CrB2O4F (P32)

The starting structure is that of BiB2O4F (P32), with Bi replaced by Cr.

VASP relaxed the atoms and the lattice in PBE+U, with PBE PAW potentials (B, O, F, Cr_pv), a 520 eV cutoff, Gaussian smearing of 0.05 eV, U = 3.7 eV on Cr d and 4×4×4 k-points along the computed cell's own vectors. r2SCAN was run once at that geometry, with no U, from the same starting spins. Its potential for Cr has the 3p shell in the core. The spins are collinear and spin–orbit coupling is left out, so no moment has an orbital part. An atom's moment is the part within a sphere round it, so the atoms' moments needn't add up to the cell's. In a test, such moments on V to Ni lay typically 0.2 to 0.4 μB from measured ordered moments. In a test, a search of spin orders like the one below ended with antiparallel spins for three in four known antiferromagnets, and with parallel ones for seven in eight ferromagnets.

Computing times, on virtual CPUs of a shared server
Method | k-points | Work | Runs | Total CPU time
PBE+U (VASP) | 4×4×4 | 1 cell of 24 atoms, relaxed | 5 | 3.8 h
r2SCAN (VASP) | 4×4×4 | 1 cell of 24 atoms, fixed geometry | 1 | 1.9 h
A total includes any relaxation, mostly from another method's geometry, and further runs for band edges, spin states, other properties or references, whose cells and meshes can differ.

The PBE+U formation energy is against the pure elements, each relaxed by the same method but with no U on Cr. It includes the fitted corrections of Wang et al. (2021) that the Materials Project uses: −0.687 eV for each O, −0.462 eV for each F and −1.999 eV for each Cr. In a test on known compounds, such values lay typically 0.05 eV per atom from measured enthalpies, and over 0.18 in one case of ten. It doesn't show whether the crystal is stable against other compounds.

The crystal is trigonal (P32). Its 24-atom cell in POSCAR format:
CrB2O4F
1.0
6.2295 0 0
-3.1148 5.3949 0
0 0 6.5243
B O F Cr
6 12 3 3
Direct
0.7614 0.3175 0.8081
0.6888 0.9245 0.9946
0.556 0.2386 0.1414
0.2356 0.3112 0.3279
0.6825 0.444 0.4748
0.0755 0.7644 0.6613
0.2956 0.1465 0.2134
0.0257 0.5622 0.8105
0.673 0.2585 0.6037
0.7415 0.4145 0.2704
0.4378 0.4635 0.4772
0.8535 0.1491 0.8801
0.1602 0.9784 0.795
0.5365 0.9743 0.1438
0.8182 0.8398 0.1283
0.8509 0.7044 0.5467
0.5855 0.327 0.9371
0.0216 0.1818 0.4617
0.2104 0.4721 0.1847
0.5279 0.7384 0.8514
0.2616 0.7896 0.5181
0.1764 0.2939 0.7326
0.1175 0.8236 0.066
0.7061 0.8825 0.3993

Spin moments in μB, in the same order of atoms:
PBE+U: 0.00 0.00 0.00 0.00 0.00 0.00 −0.02 −0.04 0.00 −0.01 −0.01 −0.02 −0.05 0.00 0.00 0.02 0.00 −0.01 0.00 0.01 −0.01 3.00 3.00 −2.98
r2SCAN: 0.00 0.00 0.00 0.00 0.00 0.01 0.00 −0.02 0.00 0.00 −0.01 0.00 −0.02 0.00 0.00 0.00 0.00 0.00 0.00 0.01 −0.01 2.92 2.92 −2.90

Property | Method and value
Net spin moment of the 24-atom cell | PBE+U gives 3.00 μB, r2SCAN gives 3.00 μB
Formation energy | PBE+U gives −2.575 eV/atom
Volume | PBE+U gives 9.14 Å³ per atom

In PBE+U the state given has antiparallel spins that don't cancel, and a gap at the computed k-points. Its spins started with sizes of 4 μB on Cr. The crystal was first relaxed from a start with parallel spins, and one other pattern of signs was then tried at that geometry. That lay 2 meV per atom of Cr below the first state, so it was relaxed in its turn and is the one given. The first had parallel spins, with a net moment of 9.00 μB for this cell. So small a difference leaves the true order open. The relaxation kept the symmetry of the atoms and their starting spins. Any distortions of under 0.02 Å were then averaged out.